Orthorhombic Sc4Te3Se from first principles

Sc4Te3Se was built from Sc4Te3Se (Cmmm) by rearranging the Se and Te atoms into a pattern of space group Imma.

How was it computed?
The geometry is from r2SCAN (VASP, 450 eV cutoff) under symmetry constraints. Values from PBEsol (Quantum ESPRESSO) and the machine-learned potential PET-MAD-S 1.6 follow a separate relaxation.

Computing times, on virtual CPUs of a shared Intel Xeon server
Method | k-points | One run
r2SCAN (VASP) | 5×5×5 | not given
PBEsol (Quantum ESPRESSO) | 5×5×5 | 4.9 min on 8 CPUs
MS-B86bl (VASP) | 5×5×5 | not given
PET-MAD-S 1.6 | n/a | under 1 s on 1 CPU
One run is the wall time to compute the 16-atom cell from scratch, at fixed geometry with those k-points, plus any analysis of its bands, orbitals and charges, which differs between methods.

The density of states is a broadened average over interpolated bands, and can be 20% or more from the value at the Fermi level itself.

Where are the atoms?
The crystal is orthorhombic (Cmmm). Its 16-atom cell in fractional coordinates:
a, b, c = 8.21, 8.2, 8.2 Å; α, β, γ = 90.11°, 59.96°, 59.96°
Sc 0.75 0.2297 0.2703
Sc 0.25 0.2703 0.2297
Sc 0.25 0.7297 0.7703
Sc 0.75 0.7703 0.7297
Sc 0.7818 0.75 0.25
Sc 0.2182 0.75 0.25
Sc 0.7182 0.25 0.75
Sc 0.2818 0.25 0.75
Te 0.25 0 0
Te 0.75 0 0
Te 0.75 0.5 0.5
Te 0.25 0.5 0.5
Te 0.25 0 0.5
Te 0.75 0.5 0
Se 0.75 0 0.5
Se 0.25 0.5 0

What is known of its stability?
At 0 K, PET-MAD-S 1.6 finds a vibration that is very soft or unstable.

What does the calculation predict?
Property | Method and value
Formation energy (eV/atom) | r2SCAN gives −1.412, PBEsol gives −1.294, PET-MAD-S 1.6 gives −1.430
Volume per atom (Å³) | r2SCAN gives 24.34, PBEsol gives 23.25, PET-MAD-S 1.6 gives 24.11
Bulk modulus (GPa) | PET-MAD-S 1.6 gives 68
Density of states within 0.4 eV of E_F (states/eV per atom) | r2SCAN gives 0.61, PBEsol gives 0.61

It has no band gap in r2SCAN, and the states at the Fermi level are mainly Sc d.